Crystal record: Cd3NbAu4 (P4/mmm)

Cd3NbAu4 was modelled from Mg3HfAu4 (P4/mmm) by replacing Hf by Nb, then replacing Mg by Cd.

Method
PBEsol: plane-wave DFT (our DFT code), gave the structure
HSE06: hybrid DFT (our DFT code), relaxed for itself
PET-MAD-S 1.6: machine-learned potential, relaxed for itself
r2SCAN: meta-GGA DFT (our DFT code), relaxed for itself

Computing times, on virtual CPUs of a shared AMD EPYC server
Method | k-points | One run
PBEsol (our DFT code) | 11×11×3 | 36 s on 1 CPU
r2SCAN (our DFT code) | 11×11×3 | 50 s on 1 CPU
mTASK (VASP) | 11×11×3 | not given
HISS (our DFT code) | 9×9×3 | 68 s on 8 CPUs
HSE06 (our DFT code) | 9×9×3 | 63 s on 8 CPUs
PET-MAD-S 1.6 | n/a | under 1 s on 1 CPU
One run is the wall time to compute the 8-atom cell from scratch, at fixed geometry with those k-points, plus any analysis of its bands, orbitals and charges, which differs between methods.

HSE06 tends to make a metal's bands too wide and its moments too large, so a GGA is often nearer to measurement. The density of states is a broadened average over interpolated bands, and can be 20% or more from the value at the Fermi level itself.

Structure
Tetragonal, P4/mmm (No. 123), with a = 2.978 Å, c = 16.118 Å
Cd 1a (0, 0, 0), 2g (0, 0, 0.2529)
Nb 1b (0, 0, 1/2)
Au 2h (1/2, 1/2, 0.1258), 2h (1/2, 1/2, 0.3807)

Stability
At 0 K, PBEsol finds no imaginary vibration at the zone centre.

Properties
Property | PBEsol | HSE06 | PET-MAD-S 1.6 | r2SCAN
Formation energy (eV/atom) | −0.186 | −0.184 | −0.172 | −0.193
Volume per atom (Å³) | 17.86 | 18.46 | 18.39 | 18.39
Bulk modulus (GPa) | 133 | 118 | 110 | 122
Density of states at E_F (states/eV per atom) | 0.42 | 0.33 | n/a | 0.40
Shear modulus (GPa) | 31 | 38 | 21 | 29
Debye temperature from elasticity (K) | 191 | 210 | 159 | 185
Highest phonon at Γ (cm⁻¹) | 195 | n/a | 179 | 188

It has no band gap in PBEsol. It has none in HISS or HSE06 either.